Relaxed structures: Nb2W3Mo4

In Nb2W3Mo4, every W atom was replaced by Ti, Cr, Ru or Ta. Each began in the structure of Nb2W3Mo4, and the atoms and the lattice relaxed within its symmetry.

Nb2W3Mo4 (P-3m1), relaxed in PBEsol:
{"group": "P-3m1", "cell": {"a": 4.466, "c": 8.264}, "sites": [["Mo", "2c", 0, 0, 0.3366], ["Mo", "2d", "1/3", "2/3", 0.8881], ["Nb", "2d", "1/3", "2/3", 0.221], ["W", "1a", 0, 0, 0], ["W", "2d", "1/3", "2/3", 0.559]]}

Nb2W3Mo4 (P-3m1), relaxed in HSE06:
{"group": "P-3m1", "cell": {"a": 4.469, "c": 8.312}, "sites": [["Mo", "2c", 0, 0, 0.3378], ["Mo", "2d", "1/3", "2/3", 0.8878], ["Nb", "2d", "1/3", "2/3", 0.2204], ["W", "1a", 0, 0, 0], ["W", "2d", "1/3", "2/3", 0.5603]]}

Nb2W3Mo4 (P-3m1), relaxed in HISS:
{"group": "P-3m1", "cell": {"a": 4.456, "c": 8.327}, "sites": [["Mo", "2c", 0, 0, 0.3382], ["Mo", "2d", "1/3", "2/3", 0.8878], ["Nb", "2d", "1/3", "2/3", 0.2204], ["W", "1a", 0, 0, 0], ["W", "2d", "1/3", "2/3", 0.561]]}

Nb2Ti3Mo4 (P-3m1), relaxed in PBEsol:
{"group": "P-3m1", "cell": {"a": 4.506, "c": 8.144}, "sites": [["Mo", "2c", 0, 0, 0.3444], ["Mo", "2d", "1/3", "2/3", 0.889], ["Nb", "2d", "1/3", "2/3", 0.2178], ["Ti", "1a", 0, 0, 0], ["Ti", "2d", "1/3", "2/3", 0.5684]]}

Nb2Ti3Mo4 (P-3m1), relaxed in HSE06:
{"group": "P-3m1", "cell": {"a": 4.527, "c": 8.221}, "sites": [["Mo", "2c", 0, 0, 0.3475], ["Mo", "2d", "1/3", "2/3", 0.8897], ["Nb", "2d", "1/3", "2/3", 0.2165], ["Ti", "1a", 0, 0, 0], ["Ti", "2d", "1/3", "2/3", 0.575]]}

Nb2Ti3Mo4 (P-3m1), relaxed in HISS:
{"group": "P-3m1", "cell": {"a": 4.534, "c": 8.191}, "sites": [["Mo", "2c", 0, 0, 0.3476], ["Mo", "2d", "1/3", "2/3", 0.8906], ["Nb", "2d", "1/3", "2/3", 0.2163], ["Ti", "1a", 0, 0, 0], ["Ti", "2d", "1/3", "2/3", 0.5768]]}

Nb2Cr3Mo4 (P-3m1), relaxed in PBEsol:
{"group": "P-3m1", "cell": {"a": 4.334, "c": 7.984}, "sites": [["Cr", "1a", 0, 0, 0], ["Cr", "2d", "1/3", "2/3", 0.5557], ["Mo", "2c", 0, 0, 0.3398], ["Mo", "2d", "1/3", "2/3", 0.888], ["Nb", "2d", "1/3", "2/3", 0.2273]]}

Nb2Cr3Mo4 (P-3m1), relaxed in HSE06:
{"group": "P-3m1", "cell": {"a": 4.344, "c": 7.994}, "sites": [["Cr", "1a", 0, 0, 0], ["Cr", "2d", "1/3", "2/3", 0.5559], ["Mo", "2c", 0, 0, 0.3402], ["Mo", "2d", "1/3", "2/3", 0.8878], ["Nb", "2d", "1/3", "2/3", 0.2292]]}

Nb2Cr3Mo4 (P-3m1), relaxed in HISS:
{"group": "P-3m1", "cell": {"a": 4.343, "c": 7.974}, "sites": [["Cr", "1a", 0, 0, 0], ["Cr", "2d", "1/3", "2/3", 0.5571], ["Mo", "2c", 0, 0, 0.3402], ["Mo", "2d", "1/3", "2/3", 0.8878], ["Nb", "2d", "1/3", "2/3", 0.2307]]}

Nb2Ru3Mo4 (P-3m1), relaxed in PBEsol:
{"group": "P-3m1", "cell": {"a": 4.405, "c": 8.143}, "sites": [["Mo", "2c", 0, 0, 0.3431], ["Mo", "2d", "1/3", "2/3", 0.8883], ["Nb", "2d", "1/3", "2/3", 0.2254], ["Ru", "1a", 0, 0, 0], ["Ru", "2d", "1/3", "2/3", 0.5758]]}

Nb2Ru3Mo4 (P-3m1), relaxed in HSE06:
{"group": "P-3m1", "cell": {"a": 4.407, "c": 8.201}, "sites": [["Mo", "2c", 0, 0, 0.3482], ["Mo", "2d", "1/3", "2/3", 0.8866], ["Nb", "2d", "1/3", "2/3", 0.2232], ["Ru", "1a", 0, 0, 0], ["Ru", "2d", "1/3", "2/3", 0.5821]]}

Nb2Ru3Mo4 (P-3m1), relaxed in HISS:
{"group": "P-3m1", "cell": {"a": 4.401, "c": 8.177}, "sites": [["Mo", "2c", 0, 0, 0.3492], ["Mo", "2d", "1/3", "2/3", 0.8866], ["Nb", "2d", "1/3", "2/3", 0.224], ["Ru", "1a", 0, 0, 0], ["Ru", "2d", "1/3", "2/3", 0.5835]]}

Nb2Ta3Mo4 (P-3m1), relaxed in PBEsol:
{"group": "P-3m1", "cell": {"a": 4.529, "c": 8.328}, "sites": [["Mo", "2c", 0, 0, 0.3372], ["Mo", "2d", "1/3", "2/3", 0.8888], ["Nb", "2d", "1/3", "2/3", 0.2177], ["Ta", "1a", 0, 0, 0], ["Ta", "2d", "1/3", "2/3", 0.5633]]}

Nb2Ta3Mo4 (P-3m1), relaxed in HSE06:
{"group": "P-3m1", "cell": {"a": 4.545, "c": 8.378}, "sites": [["Mo", "2c", 0, 0, 0.3385], ["Mo", "2d", "1/3", "2/3", 0.8889], ["Nb", "2d", "1/3", "2/3", 0.2165], ["Ta", "1a", 0, 0, 0], ["Ta", "2d", "1/3", "2/3", 0.5667]]}

Nb2Ta3Mo4 (P-3m1), relaxed in HISS:
{"group": "P-3m1", "cell": {"a": 4.556, "c": 8.336}, "sites": [["Mo", "2c", 0, 0, 0.3403], ["Mo", "2d", "1/3", "2/3", 0.8889], ["Nb", "2d", "1/3", "2/3", 0.2161], ["Ta", "1a", 0, 0, 0], ["Ta", "2d", "1/3", "2/3", 0.5684]]}

Nb2Ta3Mo4 (P-3m1), held on the lattice of Nb2W3Mo4, relaxed in r2SCAN:
{"group": "P-3m1", "cell": {"a": 4.492, "c": 8.322}, "sites": [["Mo", "2c", 0, 0, 0.3374], ["Mo", "2d", "1/3", "2/3", 0.8887], ["Nb", "2d", "1/3", "2/3", 0.2177], ["Ta", "1a", 0, 0, 0], ["Ta", "2d", "1/3", "2/3", 0.5636]]}

Nb2Ta3Mo4 (P-3m1), held on the lattice of Nb2W3Mo4, relaxed in PBEsol:
{"group": "P-3m1", "cell": {"a": 4.466, "c": 8.264}, "sites": [["Mo", "2c", 0, 0, 0.3368], ["Mo", "2d", "1/3", "2/3", 0.8886], ["Nb", "2d", "1/3", "2/3", 0.2179], ["Ta", "1a", 0, 0, 0], ["Ta", "2d", "1/3", "2/3", 0.5628]]}

Nb2Ta3Mo4 (P-3m1), held on the lattice of Nb2W3Mo4, relaxed in HSE06:
{"group": "P-3m1", "cell": {"a": 4.469, "c": 8.312}, "sites": [["Mo", "2c", 0, 0, 0.3378], ["Mo", "2d", "1/3", "2/3", 0.8887], ["Nb", "2d", "1/3", "2/3", 0.2169], ["Ta", "1a", 0, 0, 0], ["Ta", "2d", "1/3", "2/3", 0.5654]]}

Nb2Ta3Mo4 (P-3m1), held on the lattice of Nb2W3Mo4, relaxed in HISS:
{"group": "P-3m1", "cell": {"a": 4.456, "c": 8.327}, "sites": [["Mo", "2c", 0, 0, 0.3387], ["Mo", "2d", "1/3", "2/3", 0.8887], ["Nb", "2d", "1/3", "2/3", 0.2165], ["Ta", "1a", 0, 0, 0], ["Ta", "2d", "1/3", "2/3", 0.5669]]}
